Relaxed structures: HfSi

Films of HfSi with (100) faces were cut to different thicknesses. Each has the bulk's composition, and bare surfaces. The in-plane lattice was held at the bulk's, and all atoms relaxed.

The (100) surface of HfSi (Pnma), 3.4 Å film, relaxed in r2SCAN (VASP):
4
Lattice="3.7703 0 0 0 5.2208 0 0 0 15.3959" pbc="T T F"
Hf 0.943 0.571 6.736
Si 0.943 3.243 7.233
Si 2.828 1.978 8.163
Hf 2.828 4.65 8.659

The (100) surface of HfSi (Pnma), 6.8 Å film, relaxed in r2SCAN (VASP):
8
Lattice="3.7703 0 0 0 5.2208 0 0 0 18.8084" pbc="T T F"
Hf 0.943 0.607 6.807
Si 0.943 3.271 7.205
Si 2.828 1.964 7.966
Hf 2.828 4.6 8.924
Hf 0.943 1.989 9.884
Si 0.943 4.575 10.842
Si 2.828 0.661 11.603
Hf 2.828 3.217 12.001

The (100) surface of HfSi (Pnma), 10.2 Å film, relaxed in r2SCAN (VASP):
12
Lattice="3.7703 0 0 0 5.2208 0 0 0 22.2209" pbc="T T F"
Hf 0.943 0.583 6.792
Si 0.943 3.246 7.197
Si 2.828 1.926 7.956
Hf 2.828 4.578 8.892
Hf 0.943 1.95 9.887
Si 0.943 4.505 10.821
Si 2.828 0.716 11.4
Hf 2.828 3.27 12.334
Hf 0.943 0.643 13.328
Si 0.943 3.295 14.265
Si 2.828 1.975 15.024
Hf 2.828 4.638 15.429

The (100) surface of HfSi (Pnma), 13.6 Å film, relaxed in r2SCAN (VASP):
16
Lattice="3.7703 0 0 0 5.2208 0 0 0 25.6334" pbc="T T F"
Hf 0.943 0.603 6.784
Si 0.943 3.266 7.191
Si 2.828 1.947 7.948
Hf 2.828 4.596 8.877
Hf 0.943 1.96 9.884
Si 0.943 4.51 10.802
Si 2.828 0.727 11.392
Hf 2.828 3.274 12.301
Hf 0.943 0.664 13.333
Si 0.943 3.338 14.242
Si 2.828 1.899 14.831
Hf 2.828 4.571 15.749
Hf 0.943 1.986 16.756
Si 0.943 4.557 17.686
Si 2.828 0.655 18.442
Hf 2.828 3.213 18.85
